Crystal record: CsRbIn2O4 (I-4)

This crystal was modelled from CsRbGa2O4 (I-4) by replacing Ga by In.

How was it computed?
The geometry is from r2SCAN (our DFT code, 500 eV cutoff) under symmetry constraints. Single-point runs followed with the hybrid HSE06 (our DFT code). Values from PBEsol (our DFT code) follow a separate relaxation.

Computing times, on virtual CPUs of a shared AMD EPYC server
Method | k-points | One run
r2SCAN (our DFT code) | 6×6×6 | 64 s on 1 CPU
PBEsol (our DFT code) | 6×6×6 | 29 s on 1 CPU
r2SCAN+D4 (our DFT code) | 6×6×6 | 32 s on 1 CPU
MGGAC (VASP) | 6×6×6 | not given
r2SCANh (VASP) | 3×3×3 | not given
HSE06 (our DFT code) | 3×3×3 | 35 s on 1 CPU
HSE06+BSE (VASP) | 6×6×6 | not given
One run is the wall time to compute the 8-atom cell from scratch, at fixed geometry with those k-points, plus any analysis of its bands, orbitals and charges, which differs between methods. The time of a method with +BSE in its name includes its semilocal bands and screening, but not the run whose gap it borrows.

Where are the atoms?
data_CsRbIn2O4
_symmetry_space_group_name_H-M 'I-4'
_symmetry_Int_Tables_number 82
_cell_length_a 6.251
_cell_length_b 6.251
_cell_length_c 8.272
_cell_angle_alpha 90
_cell_angle_beta 90
_cell_angle_gamma 90
loop_
_atom_site_label
_atom_site_fract_x
_atom_site_fract_y
_atom_site_fract_z
O1 0.2545 0.3634 0.1298
In1 0 0 0.5
In2 0 0.5 0.25
Rb1 0.5 0 0.25
Cs1 0 0 0

Cs has 4 O at 2.97 Å; Rb has 4 O at 2.92 Å; In has 4 O at 2.06 Å.

What does the calculation predict?
Band gap (eV): r2SCAN gives 2.36, HSE06 gives 3.27, PBEsol gives 1.84
Formation energy (eV/atom): r2SCAN gives −1.678, PBEsol gives −1.520
Volume per atom (Å³): r2SCAN gives 20.20, PBEsol gives 19.83
Mean static permittivity: r2SCAN gives 10.4, PBEsol gives 11.2
Bulk modulus (GPa): PBEsol gives 47
Harmonic-mean electron mass (m_e): r2SCAN gives 0.358, PBEsol gives 0.336

In r2SCAN the gap is direct; the valence edge is mainly O p. Excitons were added by the Bethe-Salpeter equation (HSE06+BSE, in VASP), on r2SCAN bands moved rigidly to the gap of HSE06. The equation's k-mesh and limited bands can put its refractive index 5% off, or 10% near the absorption edge. HSE06's gap is often 1 to 3 eV too narrow in a wide-gap crystal, and about 1 eV in a thin film, which puts the excitons too low by as much, and an index up to 15% too high. In HSE06+BSE, the mean refractive index at 589 nm is 2.10.

What is known of its stability?
At 0 K, r2SCAN finds no imaginary vibration at the zone centre, though the machine-learned potential MACE-MPA-0 finds it unstable, with imaginary vibration in a supercell of 64 atoms (down to 30i cm⁻¹).